Crystal record: HfCo3Si4 (Pm)

This crystal was modelled from HfTi3Si4 (Pm; itself made from TiSi by substitution) by replacing Ti by Co.

Method
The geometry is from LDA (VASP, 450 eV cutoff) under symmetry constraints. Values from the machine-learned potential MACE-MPA-0 follow a separate relaxation.

Computing times, on virtual CPUs of a shared server
Method | k-points | One run
LDA (VASP) | 5×10×4 | 7 min on 2 CPUs
MACE-MPA-0 | n/a | under 1 s on 1 CPU
One run is the wall time to compute the 16-atom cell from scratch, at fixed geometry with those k-points, plus any analysis of its bands, orbitals and charges, which differs between methods.

An atom moved by 0.8 Å as the cell relaxed, so its bonds may not be those that it was built with. The cell's proportions changed by 29% as it relaxed. The density of states is a broadened average over interpolated bands, and can be 20% or more from the value at the Fermi level itself. The properties listed below are for a state with no moment on Co.

Structure
The crystal is monoclinic, Pm (No. 6), with a = 5.356 Å, b = 3.700 Å, c = 9.798 Å, β = 99.5°. Its sites are Si 1a (0.633, 0, 0.431), 1b (0.542, 1/2, 0.096), 1b (0.978, 1/2, 0.186), 1a (0.134, 0, 0.352), 1a (0.626, 0, 0.949), 1b (0.319, 1/2, 0.541), 1b (0.813, 1/2, 0.646), 1a (0.950, 0, 0.808); Co 1a (0.730, 0, 0.216), 1b (0.386, 1/2, 0.310), 1b (0.916, 1/2, 0.411), 1a (0.556, 0, 0.653), 1b (0.862, 1/2, 0.934), 1a (0.037, 0, 0.589); Hf 1a (0.198, 0, 0.065), 1b (0.320, 1/2, 0.815).

Properties
Property | Method and value
Formation energy (eV/atom) | LDA gives −0.600, MACE-MPA-0 gives −0.484
Volume per atom (Å³) | LDA gives 11.97, MACE-MPA-0 gives 12.44
Bulk modulus (GPa) | MACE-MPA-0 gives 173
Density of states within 0.4 eV of E_F (states/eV per atom) | LDA gives 0.48

It has no band gap in LDA, and the states at the Fermi level are mainly Co d.

Stability
At 0 K, MACE-MPA-0 finds a vibration that is very soft or unstable.